Relaxed structures: TaWS4

A uniaxial stress strained a sheet of TaWS4 along a shortest lattice vector. Positive strain is tensile. The atoms and the rest of the lattice relaxed, so that the only stress is the imposed one.

A sheet of TaWS4, +1.5% uniaxial strain along a shortest lattice vector, relaxed in PBE (VASP):
6
Lattice="0 -5.6578 0 3.3215 0 0 0 0 16.1487" pbc="T T F"
S 0 -3.793 6.511
S 1.661 -0.914 6.537
W 0 -5.647 8.073
Ta 1.661 -2.855 8.073
S 0 -3.793 9.635
S 1.661 -0.914 9.609

A sheet of TaWS4, +3% uniaxial strain along a shortest lattice vector, relaxed in PBE (VASP):
6
Lattice="0 -5.6348 0 3.3706 0 0 0 0 16.1487" pbc="T T F"
S 0 -3.776 6.518
S 1.685 -0.907 6.543
W 0 -5.629 8.073
Ta 1.685 -2.848 8.073
S 0 -3.776 9.628
S 1.685 -0.907 9.604

A sheet of TaWS4, +4.5% uniaxial strain along a shortest lattice vector, relaxed in PBE (VASP):
6
Lattice="0 -5.6099 0 3.4197 0 0 0 0 16.1487" pbc="T T F"
S 0 -3.757 6.525
S 1.71 -0.9 6.548
Ta 1.71 -2.841 8.073
W 0 0.001 8.073
S 0 -3.757 9.622
S 1.71 -0.9 9.598

A sheet of TaWS4, +4.5% uniaxial strain along a shortest lattice vector, other dimensions held, relaxed in PBE (VASP):
6
Lattice="0 -5.6795 0 3.4197 0 0 0 0 16.1487" pbc="T T F"
S 0 -3.806 6.531
S 1.71 -0.912 6.555
W 0 -5.675 8.073
Ta 1.71 -2.872 8.073
S 0 -3.806 9.615
S 1.71 -0.912 9.591
